Relaxed structures: In3GaP4

In In3GaP4, one Ga atom in 4 was replaced by Zn or Pb. All runs used one cell of 32 atoms, in which the atoms and the lattice relaxed.

Zn substituting for Ga in In3GaP4 (P-43m), 1 in 4, relaxed in r2SCAN (VASP):
{"group": "I-43m", "cell": {"a": 11.573}, "sites": [["Ga", "6b", 0, 0, 0.5], ["In", "24g", 0.0021, 0.2495, 0.7505], ["P", "8c", 0.1195, 0.1195, 0.8805], ["P", "24g", 0.1191, 0.1191, 0.38], ["Zn", "2a", 0, 0, 0]]}

Zn substituting for Ga in In3GaP4 (P-43m), 1 in 4, relaxed in PBEsol (VASP):
{"group": "I-43m", "cell": {"a": 11.525}, "sites": [["Ga", "6b", 0, 0, 0.5], ["In", "24g", 0.0021, 0.2494, 0.7506], ["P", "8c", 0.119, 0.119, 0.881], ["P", "24g", 0.1192, 0.1192, 0.3799], ["Zn", "2a", 0, 0, 0]]}

Pb substituting for Ga in In3GaP4 (P-43m), 1 in 4, relaxed in r2SCAN (VASP):
{"group": "I-43m", "cell": {"a": 11.694}, "sites": [["Ga", "6b", 0, 0, 0.5], ["In", "24g", 0.0005, 0.2544, 0.2544], ["P", "8c", 0.134, 0.134, 0.866], ["P", "24g", 0.1175, 0.1175, 0.3799], ["Pb", "2a", 0, 0, 0]]}

Pb substituting for Ga in In3GaP4 (P-43m), 1 in 4, relaxed in PBEsol (VASP):
{"group": "I-43m", "cell": {"a": 11.645}, "sites": [["Ga", "6b", 0, 0, 0.5], ["In", "24g", 0.0007, 0.2543, 0.2543], ["P", "8c", 0.1335, 0.1335, 0.8665], ["P", "24g", 0.1176, 0.1176, 0.3798], ["Pb", "2a", 0, 0, 0]]}

Pb substituting for Ga in In3GaP4 (P-43m), 1 in 4, relaxed in LDA (CP2K):
{"group": "I-43m", "cell": {"a": 11.562}, "sites": [["Ga", "6b", 0, 0, 0.5], ["In", "24g", 0.0009, 0.2539, 0.2539], ["P", "8c", 0.1319, 0.1319, 0.8681], ["P", "24g", 0.1178, 0.1178, 0.38], ["Pb", "2a", 0, 0, 0]]}
